Zr5ScSn2 (I4/mmm)

This crystal was built from Ti3Sn (Pm-3m) by replacing Ti by Sc, then replacing 83.3% of the Sc by Zr in an ordered pattern.

How was it computed?
Structure relaxed by r2SCAN in the program VASP. Also run on that structure: the hybrid HSE06 (VASP). Relaxed separately: PBEsol (VASP) and the machine-learned potential PET-MAD-S 1.6.

Computing times, on virtual CPUs of a shared Intel Xeon server
Method | k-points | One run
r2SCAN (VASP) | 7×7×7 | 3.8 min on 2 CPUs
PBEsol (VASP) | 7×7×7 | 3.4 min on 1 CPU
rMS-RPBEl (VASP) | 7×7×7 | 2.6 min on 4 CPUs
HSE06 (VASP) | 6×6×6 | 18 min on 16 CPUs
PET-MAD-S 1.6 | n/a | under 1 s on 1 CPU
One run is the wall time to compute the 8-atom cell from scratch, at fixed geometry with those k-points, plus any analysis of its bands, orbitals and charges, which differs between methods. HSE06 (VASP) takes its exact exchange from every second k-point along each axis.

HSE06 tends to make a metal's bands too wide and its moments too large, so a GGA is often nearer to measurement. The density of states is a broadened average over interpolated bands, and can be 20% or more from the value at the Fermi level itself.

Where are the atoms?
data_Zr5ScSn2
_symmetry_space_group_name_H-M 'I4/mmm'
_symmetry_Int_Tables_number 139
_cell_length_a 6.29
_cell_length_b 6.29
_cell_length_c 9.009
_cell_angle_alpha 90
_cell_angle_beta 90
_cell_angle_gamma 90
loop_
_atom_site_label
_atom_site_fract_x
_atom_site_fract_y
_atom_site_fract_z
Sc1 0 0 0.5
Zr1 0 0 0
Zr2 0.25 0.25 0.25
Sn1 0 0.5 0

What does the calculation predict?
Property | r2SCAN | HSE06 | PBEsol | PET-MAD-S 1.6
Formation energy (eV/atom) | −0.412 | n/a | −0.437 | −0.454
Volume per atom (Å³) | 22.28 | n/a | 21.47 | 22.08
Bulk modulus (GPa) | 99 | n/a | 104 | 86
Density of states within 0.4 eV of E_F (states/eV per atom) | 1.06 | 0.83 | 1.13 | n/a
Shear modulus (GPa) | 44 | n/a | 41 | 38
Debye temperature from elasticity (K) | 300 | n/a | 287 | 279

It has no band gap in r2SCAN, and the states at the Fermi level are mainly Zr d. It has none in HSE06 either.

What is known of its stability?
At 0 K, PBEsol finds no imaginary vibration at the zone centre.